W3S2Te2Se2 (Imm2)

W3S2Te2Se2 was derived from W3S2Se4 (P-6m2) by replacing 50% of the Se by Te in an ordered pattern.

How was it computed?
VASP relaxed the cell in r2SCAN+rVV10, with PBE PAW potentials (S, Se, Te, W_sv), a 450 eV cutoff, Gaussian smearing of 0.02 eV. That geometry also served for the hybrid HSE06 (VASP).

Computing times, on virtual CPUs of a shared AMD EPYC server
Method | k-points | One run
r2SCAN+rVV10 (VASP) | 7×7×7 | 6.1 min on 16 CPUs
MS-PBEl (VASP) | 7×7×7 | 5.3 min on 16 CPUs
HSE06 (VASP) | 4×4×4 | 3.2 h on 16 CPUs
One run is the wall time to compute the 18-atom cell from scratch, at fixed geometry with those k-points, plus any analysis of its bands, orbitals and charges, which differs between methods.

Spin-orbit coupling is left out of the properties listed below, though the crystal holds Te and W. The formation energy's elemental references include the S8 molecule.

What does the calculation predict?
Property | Method and value
Band gap (eV) | r2SCAN+rVV10 gives 0.22, HSE06 gives 0.45
Formation energy (eV/atom) | r2SCAN+rVV10 gives −0.500
Volume per atom (Å³) | r2SCAN+rVV10 gives 22.07

The r2SCAN+rVV10 gap is so narrow that the bands may be crossed or inverted.

Where are the atoms?
The crystal is orthorhombic (Imm2). Its primitive cell in POSCAR format:
W3S2Te2Se2
1.0
1.6646 2.8831 0
4.9786 -2.8744 0
-3.3216 -0.0043 -20.7533
S Te Se W
4 4 4 6
Direct
0.4635 0.7976 0.927
0.9634 0.2986 0.9268
0.0366 0.3718 0.0732
0.5365 0.8705 0.073
0.8868 0.8859 0.7737
0.1132 0.1122 0.2263
0.2945 0.2932 0.5891
0.7055 0.7041 0.4109
0.3804 0.3803 0.7609
0.6196 0.6194 0.2391
0.8016 0.8018 0.6033
0.1984 0.1985 0.3967
0 0.0013 0
0.5 0.5009 0
0.3408 0.6725 0.6817
0.8409 0.1745 0.6818
0.1591 0.4927 0.3182
0.6592 0.9908 0.3183